Pb3VO4F (I4/mcm)

The starting structure is that of Sr3AlO4F (I4/mcm), with Al replaced by V, and Sr replaced by Pb.

Method
VASP relaxed the atoms and the lattice in PBE+U, with PBE PAW potentials (O, F, V_pv, Pb_d), a 520 eV cutoff, Gaussian smearing of 0.05 eV, U = 3.25 eV on V d and 5×5×5 k-points along the computed cell's own vectors. r2SCAN was run once at that geometry, with no U, from the same starting spins. The spins are collinear and spin–orbit coupling is left out, so no moment has an orbital part. An atom's moment is the part within a sphere round it, so the atoms' moments needn't add up to the cell's. In a test, such moments on V to Ni lay typically 0.2 to 0.4 μB from measured ordered moments. In a test, a search of spin orders like the one below ended with antiparallel spins for three in four known antiferromagnets, and with parallel ones for seven in eight ferromagnets.

Computing times, on virtual CPUs of a shared server
Method | k-points | Work | Runs | Total CPU time
PBE+U (VASP) | 5×5×5 | 1 cell of 18 atoms, relaxed | 6 | 3.4 h
r2SCAN (VASP) | 5×5×5 | 1 cell of 18 atoms, fixed geometry | 1 | 84 min
A total includes any relaxation, mostly from another method's geometry, and further runs for band edges, spin states, other properties or references, whose cells and meshes can differ.

A machine-learned potential finds that the relaxed structure, once disturbed, distorts and gains about 73 meV per atom or more. The PBE+U formation energy is against the pure elements, each relaxed by the same method but with no U on V. It includes the fitted corrections of Wang et al. (2021) that the Materials Project uses: −0.687 eV for each O, −0.462 eV for each F and −1.700 eV for each V. In a test on known compounds, such values lay typically 0.05 eV per atom from measured enthalpies, and over 0.18 in one case of ten. It doesn't show whether the crystal is stable against other compounds.

Results
Property | Method and value
Net spin moment of the 18-atom cell | PBE+U gives 0.00 μB, r2SCAN gives 0.00 μB
Formation energy | PBE+U gives −1.767 eV/atom
Volume | PBE+U gives 15.96 Å³ per atom

In PBE+U the state given has antiparallel spins that cancel, and a gap at the computed k-points. Its spins started with sizes of 3 μB on V. The crystal was first relaxed from a start with parallel spins, and one other pattern of signs was then tried at that geometry. That lay 3 meV per atom of V below the first state, so it was relaxed in its turn and is the one given. The first had parallel spins, with a net moment of 4.00 μB for this cell. So small a difference leaves the true order open. The relaxation kept the symmetry of the atoms and their starting spins. Any distortions of under 0.02 Å were then averaged out.

Structure
The crystal is tetragonal (I4/mcm). Its 18-atom cell in JSON:
{"lattice_angstrom": [[-3.4658, 3.4658, 5.9783], [3.4658, -3.4658, 5.9783], [3.4658, 3.4658, -5.9783]], "species": ["O", "O", "O", "O", "O", "O", "O", "O", "F", "F", "V", "V", "Pb", "Pb", "Pb", "Pb", "Pb", "Pb"], "fractional": [[0.4942, 0.9942, 0.1924], [0.1981, 0.6981, 0.1924], [0.5058, 0.0058, 0.8076], [0.0058, 0.1981, 0.5], [0.6981, 0.5058, 0.5], [0.9942, 0.8019, 0.5], [0.3019, 0.4942, 0.5], [0.8019, 0.3019, 0.8076], [0.5, 0.5, 0.0], [0.0, 0.0, 0.0], [0.75, 0.25, 0.5], [0.25, 0.75, 0.5], [0.8227, 0.3227, 0.1453], [0.3227, 0.1773, 0.5], [0.6773, 0.8227, 0.5], [0.1773, 0.6773, 0.8547], [0.25, 0.25, 0.0], [0.75, 0.75, 0.0]]}

Spin moments in μB, in the same order of atoms:
PBE+U: 0.00 0.00 0.00 0.00 0.00 0.00 0.00 0.00 0.00 0.00 1.84 −1.84 0.00 0.00 0.00 0.00 0.00 0.00
r2SCAN: 0.00 0.00 0.00 0.00 0.00 0.00 0.00 0.00 0.00 0.00 1.74 −1.74 0.00 0.00 0.00 0.00 0.00 0.00